Relaxed structures: Ga8Se7S

One point defect at a time was put into Ga8Se7S: Ga vacancy (site 5 of 8); S-on-Ga antisite (site 8 of 8); Se interstitial. The perfect cell has 48 atoms. Its lattice was held, and the atoms relaxed.

A neutral Ga vacancy (site 5 of 8) in Ga8Se7S (P3m1), 48-atom cell, spin-polarized, relaxed in PBE+D3(BJ) (GPAW):
{"group": "P31m", "cell": {"a": 6.509, "c": 31.694}, "sites": [["Ga", "1a", 0, 0, 0.7492], ["Ga", "2b", "1/3", "2/3", 0.71], ["Ga", "2b", "1/3", "2/3", 0.789], ["Ga", "3c", 0, 0.3331, 0.0314], ["Ga", "3c", 0, 0.3332, 0.9537], ["Ga", "3c", 0, 0.3339, 0.543], ["Ga", "3c", 0, 0.334, 0.4652], ["Ga", "3c", 0, 0.6667, 0.291], ["Ga", "3c", 0, 0.6667, 0.2134], ["S", "1a", 0, 0, 0.4329], ["S", "2b", "1/3", "2/3", 0.4325], ["Se", "1a", 0, 0, 0.5805], ["Se", "2b", "1/3", "2/3", 0.581], ["Se", "3c", 0, 0.2934, 0.8127], ["Se", "3c", 0, 0.2934, 0.6861], ["Se", "3c", 0, 0.3333, 0.3288], ["Se", "3c", 0, 0.3333, 0.1755], ["Se", "3c", 0, 0.6663, 0.9158], ["Se", "3c", 0, 0.6665, 0.0693]]}

A neutral S-on-Ga antisite (site 8 of 8) in Ga8Se7S (P3m1), 48-atom cell, spin-polarized, relaxed in PBE+D3(BJ) (GPAW):
48
Lattice="0 -6.5094 0 -5.6373 3.2547 0 0 0 -31.6943" pbc="T T T"
Ga -5.637 -3.24 -30.443
Ga -1.878 -3.24 -30.442
Ga -3.757 0.014 -30.442
Se -1.878 -5.41 -29.248
Se -3.757 -2.155 -29.248
Se -5.636 1.1 -29.248
Se -5.564 -3.202 -26.133
Se -1.812 -3.21 -26.128
Se -3.694 0.051 -26.127
Ga -3.691 -4.29 -24.929
Ga -5.57 -1.036 -24.928
Ga -1.807 -1.033 -24.946
Ga -3.687 -4.278 -22.475
Ga -5.558 -1.038 -22.474
Ga -1.791 -1.024 -22.497
Se -5.566 -3.203 -21.276
Se -1.802 -3.19 -21.297
Se -3.672 0.05 -21.297
Se -3.41 -4.319 -18.409
Se -5.454 -0.774 -18.426
Se -1.669 -0.957 -17.774
Ga -1.695 -3.369 -17.03
Ga -3.776 0.219 -17.033
S -0.066 -0.02 -16.541
Ga -1.979 -3.373 -14.578
Ga -3.911 -0.034 -14.58
Ga -0.221 -0.131 -14.249
S -0.112 -4.405 -13.45
S -2.114 -1.223 -13.454
S -3.867 2.1 -13.453
Se -1.962 -3.312 -10.394
Se -3.843 -0.054 -10.394
Se -0.087 -0.058 -10.392
Ga -3.839 -2.224 -9.208
Ga -0.084 -2.229 -9.202
Ga -1.965 1.03 -9.202
Ga -3.837 -2.222 -6.756
Ga -0.078 -2.22 -6.752
Ga -1.956 1.033 -6.752
Se -1.958 -3.305 -5.557
Se -3.836 -0.052 -5.557
Se -0.076 -0.05 -5.555
Se -1.887 -5.416 -2.393
Se -3.766 -2.161 -2.393
Se -0.008 -2.162 -2.393
Ga -0.007 -6.501 -1.199
Ga -1.886 -3.246 -1.199
Ga -3.765 0.009 -1.199

A neutral Se interstitial in Ga8Se7S (P3m1), 48-atom cell, relaxed in PBE+D3(BJ) (GPAW):
49
Lattice="0 -6.5094 0 -5.6373 3.2547 0 0 0 -31.6943" pbc="T T T"
Ga -1.415 -5.684 -30.157
Ga -3.38 -2.299 -30.119
Ga -5.328 0.836 -30.119
Se -3.358 -4.562 -29.096
Se -5.262 -1.302 -28.878
Se -1.496 -1.288 -28.878
Se -5.197 -3.5 -26.012
Se -1.451 -3.498 -26.009
Se -3.325 -0.235 -26.009
Ga -3.325 -4.581 -24.817
Ga -5.203 -1.328 -24.829
Ga -1.444 -1.326 -24.829
Ga -3.314 -4.587 -22.383
Ga -5.193 -1.334 -22.393
Ga -1.433 -1.332 -22.393
Se -5.194 -3.502 -21.201
Se -1.431 -3.501 -21.204
Se -3.313 -0.251 -21.204
Se -3.256 -4.62 -18.227
Se -5.136 -1.363 -18.224
Se -1.38 -1.366 -18.224
Ga -5.136 -3.535 -17.045
Ga -1.379 -3.536 -17.039
Ga -3.257 -0.279 -17.039
Ga -5.125 -3.542 -14.605
Ga -1.368 -3.542 -14.598
Ga -3.246 -0.285 -14.598
S -3.252 -4.623 -13.584
S -5.124 -1.376 -13.588
S -1.362 -1.37 -13.588
Se -1.316 -3.58 -10.774
Se -3.187 -0.311 -10.774
Se -5.091 -3.561 -10.558
Ga -1.396 -5.694 -9.5
Ga -3.122 -2.449 -9.539
Ga -5.069 0.687 -9.539
Ga -3.073 -2.357 -7.103
Ga -5.125 0.598 -7.103
Ga -1.541 -5.61 -7.046
Se -5.113 -3.548 -6.285
Se -1.357 -3.523 -5.748
Se -3.257 -0.304 -5.748
Se -4.23 -4.058 -3.984
Se -5.192 -1.31 -2.213
Se -1.454 -1.344 -2.213
Se -3.336 -4.575 -1.678
Ga -1.272 -5.766 -0.916
Ga -3.324 -2.214 -0.86
Ga -5.374 0.744 -0.86
